Relaxed structures: BiSb3Se3Te3

In a sheet of BiSb3Se3Te3, every Sb atom was replaced by Sc, As or In. Each began in the structure of BiSb3Se3Te3, and the atoms and the in-plane lattice relaxed within its symmetry.

A sheet of BiSb3Se3Te3, relaxed in r2SCAN (VASP):
10
Lattice="7.2511 0 0 0 4.1859 0 0 0 20.4498" pbc="T T F"
Te 4.817 0 6.508
Se 1.274 2.093 6.647
Sb 2.382 0 8.153
Bi 6.154 2.093 8.288
Te 3.598 2.093 10.163
Se 0 0 10.272
Sb 1.176 2.093 12.11
Sb 4.814 0 12.19
Se 2.4 0 13.565
Te 6.014 2.093 13.945

A sheet of BiSb3Se3Te3, relaxed in PBEsol (GPAW):
10
Lattice="7.155 0 0 0 4.1286 0 0 0 20.4498" pbc="T T F"
Te 4.739 0 6.529
Se 1.257 2.064 6.656
Sb 2.334 0 8.189
Bi 6.069 2.064 8.303
Te 3.548 2.064 10.168
Se 0.01 0 10.268
Sb 1.159 2.064 12.099
Sb 4.766 0 12.154
Se 2.378 0 13.555
Te 5.938 2.064 13.922

A sheet of BiSb3Se3Te3, relaxed in rSCAN (VASP):
10
Lattice="7.2602 0 0 0 4.1904 0 0 0 20.4498" pbc="T T F"
Te 4.827 0 6.509
Se 1.273 2.095 6.648
Sb 2.388 0 8.145
Bi 6.165 2.095 8.295
Te 3.602 2.095 10.162
Se 7.256 0 10.27
Sb 1.178 2.095 12.112
Sb 4.819 0 12.192
Se 2.402 0 13.563
Te 6.02 2.095 13.947

A sheet of BiSc3Se3Te3, relaxed in r2SCAN (VASP):
10
Lattice="7.1179 0 0 0 4.0683 0 0 0 20.4674" pbc="T T F"
Te 4.515 0 6.551
Se 1.351 2.034 6.988
Bi 5.952 2.034 8.119
Sc 2.185 0 8.503
Te 3.564 2.034 10.218
Se 0.102 0 10.343
Sc 4.768 0 12.138
Sc 1.202 2.034 12.071
Se 2.415 0 13.284
Te 5.977 2.034 13.685

A sheet of BiSc3Se3Te3, relaxed in PBEsol (GPAW):
10
Lattice="6.9916 0 0 0 4.0033 0 0 0 20.4674" pbc="T T F"
Te 4.38 0 6.585
Se 1.371 2.002 7.002
Bi 5.855 2.002 8.13
Sc 2.143 0 8.551
Te 3.517 2.002 10.225
Se 0.058 0 10.342
Sc 1.176 2.002 12.038
Sc 4.706 0 12.102
Se 2.374 0 13.253
Te 5.882 2.002 13.672

A sheet of BiSc3Se3Te3, relaxed in rSCAN (VASP):
10
Lattice="7.1163 0 0 0 4.0651 0 0 0 20.4674" pbc="T T F"
Te 4.509 0 6.552
Se 1.354 2.033 6.995
Bi 5.95 2.033 8.123
Sc 2.183 0 8.506
Te 3.564 2.033 10.22
Se 0.102 0 10.341
Sc 4.766 0 12.141
Sc 1.202 2.033 12.064
Se 2.412 0 13.277
Te 5.98 2.033 13.682

A sheet of BiAs3Se3Te3, relaxed in r2SCAN (VASP):
10
Lattice="7.002 0 0 0 3.9737 0 0 0 20.1603" pbc="T T F"
Te 4.627 0 6.367
Se 1.329 1.987 6.547
As 2.439 0 7.849
Bi 5.929 1.987 8.323
Te 3.368 1.987 9.993
Se 6.903 0 10.338
As 4.787 0 11.739
As 1.15 1.987 12.243
Se 2.223 0 13.456
Te 5.754 1.987 13.527

A sheet of BiAs3Se3Te3, relaxed in PBEsol (GPAW):
10
Lattice="6.8645 0 0 0 3.9446 0 0 0 20.1603" pbc="T T F"
Te 4.454 0 6.467
Se 1.32 1.972 6.643
As 2.322 0 8.106
Bi 5.866 1.972 8.278
Te 3.309 1.972 10.039
Se 0.012 0 10.275
As 4.551 0 11.882
As 1.13 1.972 11.927
Se 2.286 0 13.253
Te 5.64 1.972 13.514

A sheet of BiAs3Se3Te3, relaxed in rSCAN (VASP):
10
Lattice="7.0193 0 0 0 3.9752 0 0 0 20.1603" pbc="T T F"
Te 4.637 0 6.362
Se 1.33 1.988 6.548
As 2.446 0 7.84
Bi 5.938 1.988 8.324
Te 3.378 1.988 9.993
Se 6.916 0 10.333
As 4.809 0 11.731
As 1.154 1.988 12.258
Se 2.224 0 13.466
Te 5.773 1.988 13.527

A sheet of BiIn3Se3Te3, relaxed in r2SCAN (VASP):
10
Lattice="7.3278 0 0 0 4.1402 0 0 0 20.5698" pbc="T T F"
Te 4.821 0 6.717
Se 1.292 2.07 6.837
In 2.316 0 8.24
Bi 6.242 2.07 8.371
Se 0.394 0 10.202
Te 3.729 2.07 10.33
In 1.218 2.07 12.128
In 4.604 0 12.374
Se 2.26 0 13.564
Te 6.1 2.07 13.644

A sheet of BiIn3Se3Te3, relaxed in PBEsol (GPAW):
10
Lattice="7.2145 0 0 0 4.093 0 0 0 20.5698" pbc="T T F"
Te 4.749 0 6.737
Se 1.278 2.047 6.844
In 2.287 0 8.269
Bi 6.156 2.047 8.405
Se 0.35 0 10.22
Te 3.649 2.047 10.311
In 1.205 2.047 12.119
In 4.551 0 12.322
Se 2.237 0 13.557
Te 6.004 2.047 13.623

A sheet of BiIn3Se3Te3, relaxed in rSCAN (VASP):
10
Lattice="7.3315 0 0 0 4.1438 0 0 0 20.5698" pbc="T T F"
Te 4.824 0 6.725
Se 1.288 2.072 6.835
In 2.312 0 8.231
Bi 6.248 2.072 8.383
Se 0.402 0 10.199
Te 3.731 2.072 10.331
In 1.217 2.072 12.14
In 4.605 0 12.359
Se 2.267 0 13.563
Te 6.099 2.072 13.64

A sheet of BiAs3Se3Te3, held on the lattice of BiSb3Se3Te3, relaxed in r2SCAN (VASP):
10
Lattice="7.2509 0 0 0 4.1858 0 0 0 20.4498" pbc="T T F"
Te 4.716 0 6.725
Se 1.379 2.093 6.906
Bi 6.274 2.093 8.283
As 2.396 0 8.432
Te 3.497 2.093 10.148
Se 0.227 0 10.253
As 1.35 2.093 11.754
As 4.657 0 12.329
Se 2.399 0 13.269
Te 5.734 2.093 13.743

A sheet of BiAs3Se3Te3, held on the lattice of BiSb3Se3Te3, relaxed in PBEsol (GPAW):
10
Lattice="7.1552 0 0 0 4.1285 0 0 0 20.4498" pbc="T T F"
Te 4.598 0 6.781
Se 1.37 2.064 6.954
As 2.366 0 8.432
Bi 6.145 2.064 8.412
Te 3.446 2.064 10.173
Se 0.114 0 10.344
As 1.258 2.064 11.876
As 4.681 0 12.073
Se 2.422 0 13.249
Te 5.799 2.064 13.549

A sheet of BiAs3Se3Te3, held on the lattice of BiSb3Se3Te3, relaxed in rSCAN (VASP):
10
Lattice="7.2601 0 0 0 4.1907 0 0 0 20.4498" pbc="T T F"
Te 4.724 0 6.728
Se 1.377 2.095 6.905
Bi 6.283 2.095 8.291
As 2.397 0 8.428
Te 3.496 2.095 10.145
Se 0.223 0 10.255
As 1.355 2.095 11.755
As 4.667 0 12.329
Se 2.406 0 13.266
Te 5.741 2.095 13.742
